Relaxed structures: MgZnF4

Films of MgZnF4 with (100) faces were cut to different thicknesses. Each has the bulk's composition, and bare surfaces. Indices refer to the conventional cell of the ordered crystal (Cmmm). On the tetragonal axes of the simpler crystal in which Mg and Zn aren't told apart, (100) is of the type {110}. The in-plane lattice was held at the bulk's, and all atoms relaxed.

MgZnF4 (Cmmm), relaxed in PBE (VASP):
{"group": "Cmmm", "cell": {"a": 6.702, "b": 6.725, "c": 3.134}, "sites": [["F", "4h", 0.1918, 0, 0.5], ["F", "4i", 0, 0.299, 0], ["Mg", "2a", 0, 0, 0], ["Zn", "2c", 0, 0.5, 0.5]]}

The (100) surface of MgZnF4 (Cmmm), 6.7 Å film, relaxed in PBE (VASP):
12
Lattice="3.1341 0 0 0 6.7252 0 0 0 18.9215" pbc="T T F"
F 1.567 3.363 6.37
Mg 0 3.363 7.456
F 0 1.282 7.689
F 0 5.444 7.689
Zn 1.567 0 8.021
F 1.567 3.363 8.922
F 1.567 0 9.999
Zn 1.567 3.363 10.9
F 0 2.081 11.232
F 0 4.644 11.232
Mg 0 0 11.465
F 1.567 0 12.552

The (100) surface of MgZnF4 (Cmmm), 10.1 Å film, relaxed in PBE (VASP):
18
Lattice="3.1341 0 0 0 6.7252 0 0 0 22.2726" pbc="T T F"
F 1.567 3.363 6.517
F 0 1.273 7.634
Mg 0 3.363 7.624
F 0 5.452 7.634
Zn 1.567 0 7.849
F 1.567 3.363 9.069
F 1.567 0 9.857
Mg 0 0 11.136
F 0 1.989 11.136
Zn 1.567 3.363 11.136
F 0 4.737 11.136
F 1.567 0 12.415
F 1.567 3.363 13.203
Zn 1.567 0 14.424
F 0 1.273 14.639
Mg 0 3.363 14.649
F 0 5.452 14.639
F 1.567 3.363 15.756

The (100) surface of MgZnF4 (Cmmm), 13.4 Å film, relaxed in PBE (VASP):
24
Lattice="3.1341 0 0 0 6.7252 0 0 0 25.6238" pbc="T T F"
F 1.567 3.363 6.446
Mg 0 3.363 7.545
F 0 1.275 7.663
F 0 5.451 7.663
Zn 1.567 0 7.927
F 1.567 3.363 8.993
F 1.567 0 9.93
Zn 1.567 3.363 11.017
F 0 2.002 11.12
F 0 4.723 11.12
Mg 0 0 11.252
F 1.567 0 12.502
F 1.567 3.363 13.121
Mg 0 3.363 14.372
F 0 1.361 14.504
F 0 5.365 14.504
Zn 1.567 0 14.607
F 1.567 3.363 15.694
F 1.567 0 16.631
Zn 1.567 3.363 17.697
F 0 2.088 17.961
F 0 4.637 17.961
Mg 0 0 18.079
F 1.567 0 19.178

The (100) surface of MgZnF4 (Cmmm), 16.8 Å film, relaxed in PBE (VASP):
30
Lattice="3.1341 0 0 0 6.7252 0 0 0 28.9749" pbc="T T F"
F 1.567 3.363 6.48
F 0 1.274 7.644
Mg 0 3.363 7.583
F 0 5.451 7.644
Zn 1.567 0 7.88
F 1.567 3.363 9.03
F 1.567 0 9.884
F 0 2.001 11.129
Zn 1.567 3.363 11.077
F 0 4.724 11.129
Mg 0 0 11.187
F 1.567 0 12.437
F 1.567 3.363 13.186
Zn 1.567 0 14.487
F 0 1.349 14.487
Mg 0 3.363 14.487
F 0 5.376 14.487
F 1.567 3.363 15.788
F 1.567 0 16.537
Mg 0 0 17.788
F 0 2.001 17.846
F 0 4.724 17.846
Zn 1.567 3.363 17.898
F 1.567 0 19.091
F 1.567 3.363 19.945
Zn 1.567 0 21.095
F 0 1.274 21.331
F 0 5.451 21.331
Mg 0 3.363 21.392
F 1.567 3.363 22.495
